Computed properties of Al4NP2Bi (Pmm2)

Al4NP2Bi was derived from Ga4NP2Sb (Pmm2; itself made from GaP by substitution) by replacing Sb by Bi, then replacing Ga by Al.

How was it computed?
Structure relaxed by r2SCAN in our DFT code. Relaxed separately: the hybrid HSE06 (our DFT code), PBEsol (our DFT code) and the machine-learned potential PET-OMAD-S.

Computing times, on virtual CPUs of a shared AMD EPYC server
Method | k-points | One run
r2SCAN (our DFT code) | 10×9×3 | 58 s on 1 CPU
PBEsol (our DFT code) | 10×9×3 | 35 s on 1 CPU
r2SCAN+rVV10 (VASP) | 10×9×3 | not given
sX-LDA (VASP) | 6×5×2 | not given
HSE06 (our DFT code) | 10×9×3 | 57 s on 4 CPUs
PET-OMAD-S | n/a | under 1 s on 1 CPU
One run is the wall time to compute the 8-atom cell from scratch, at fixed geometry with those k-points, plus any analysis of its bands, orbitals and charges, which differs between methods.

The formation energy's elemental references include orthorhombic P. HSE06 tends to make a metal's bands too wide and its moments too large, so a GGA is often nearer to measurement. The density of states is a broadened average over interpolated bands, and can be 20% or more from the value at the Fermi level itself.

Where are the atoms?
The crystal is orthorhombic (Pmm2). Its primitive cell in extended XYZ format, in Å:
8
Lattice="3.7298 0 0 0 3.7734 0 0 0 11.0895" pbc="T T T"
N 0 1.887 1.619
P 1.865 0 3.87
P 0 1.887 6.686
Al 0 0 0.864
Al 1.865 1.887 2.455
Al 0 0 5.277
Al 1.865 1.887 8.077
Bi 1.865 0 9.966

What does the calculation predict?
Property | r2SCAN | HSE06 | PBEsol | PET-OMAD-S
Formation energy (eV/atom) | −0.427 | −0.394 | −0.338 | −0.367
Volume per atom (Å³) | 19.51 | 19.41 | 19.49 | 19.39
Bulk modulus (GPa) | n/a | n/a | 75 | 82
Density of states at E_F (states/eV per atom) | 0.25 | 0.17 | 0.31 | n/a
Highest phonon at Γ (cm⁻¹) | 493 | 480 | 520 | 484

It has no band gap in r2SCAN. It has none in HSE06 either. N12 in the program VASP disagrees on the formation energy, giving −0.218 eV/atom.

What is known of its stability?
At 0 K, r2SCAN finds no imaginary vibration at the zone centre, though N12 in the program VASP finds it unstable against strain.